Relaxed structures: TiCu2Al

In TiCu2Al, every Al atom was replaced by Ag, Ir or Pt. Each began in the structure of TiCu2Al, and the atoms and the lattice relaxed within its symmetry.

TiCu2Al (P4mm), relaxed in r2SCAN:
{"group": "P4mm", "cell": {"a": 2.914, "c": 6.393}, "sites": [["Al", "1b", 0.5, 0.5, 0.7793], ["Cu", "1a", 0, 0, 0.0093], ["Cu", "1b", 0.5, 0.5, 0.2256], ["Ti", "1a", 0, 0, 0.4858]]}

TiCu2Ag (P4mm), relaxed in PBEsol:
{"group": "P4mm", "cell": {"a": 2.744, "c": 7.358}, "sites": [["Ag", "1b", 0.5, 0.5, 0.7688], ["Cu", "1a", 0, 0, 0.0231], ["Cu", "1b", 0.5, 0.5, 0.2312], ["Ti", "1a", 0, 0, 0.4769]]}

TiCu2Ir (Pmm2), relaxed in PBEsol:
{"group": "Pmm2", "cell": {"a": 2.835, "b": 3.499, "c": 5.318}, "sites": [["Cu", "1a", 0, 0, 0.0183], ["Cu", "1d", 0.5, 0.5, 0.23], ["Ir", "1d", 0.5, 0.5, 0.7438], ["Ti", "1a", 0, 0, 0.5078]]}

TiCu2Pt (P4mm), relaxed in PBEsol:
{"group": "P4mm", "cell": {"a": 2.788, "c": 6.879}, "sites": [["Cu", "1a", 0, 0, 0.0166], ["Cu", "1b", 0.5, 0.5, 0.2311], ["Pt", "1b", 0.5, 0.5, 0.7597], ["Ti", "1a", 0, 0, 0.4926]]}

TiCu2Ir (P4mm), held on the lattice of TiCu2Al, relaxed in r2SCAN:
{"group": "P4mm", "cell": {"a": 2.914, "c": 6.394}, "sites": [["Cu", "1a", 0, 0, 0.0178], ["Cu", "1b", 0.5, 0.5, 0.227], ["Ir", "1b", 0.5, 0.5, 0.7475], ["Ti", "1a", 0, 0, 0.5078]]}

TiCu2Ir (P4mm), held on the lattice of TiCu2Al, relaxed in PBEsol:
{"group": "P4mm", "cell": {"a": 2.919, "c": 6.289}, "sites": [["Cu", "1a", 0, 0, 0.0186], ["Cu", "1b", 0.5, 0.5, 0.2274], ["Ir", "1b", 0.5, 0.5, 0.7483], ["Ti", "1a", 0, 0, 0.5056]]}
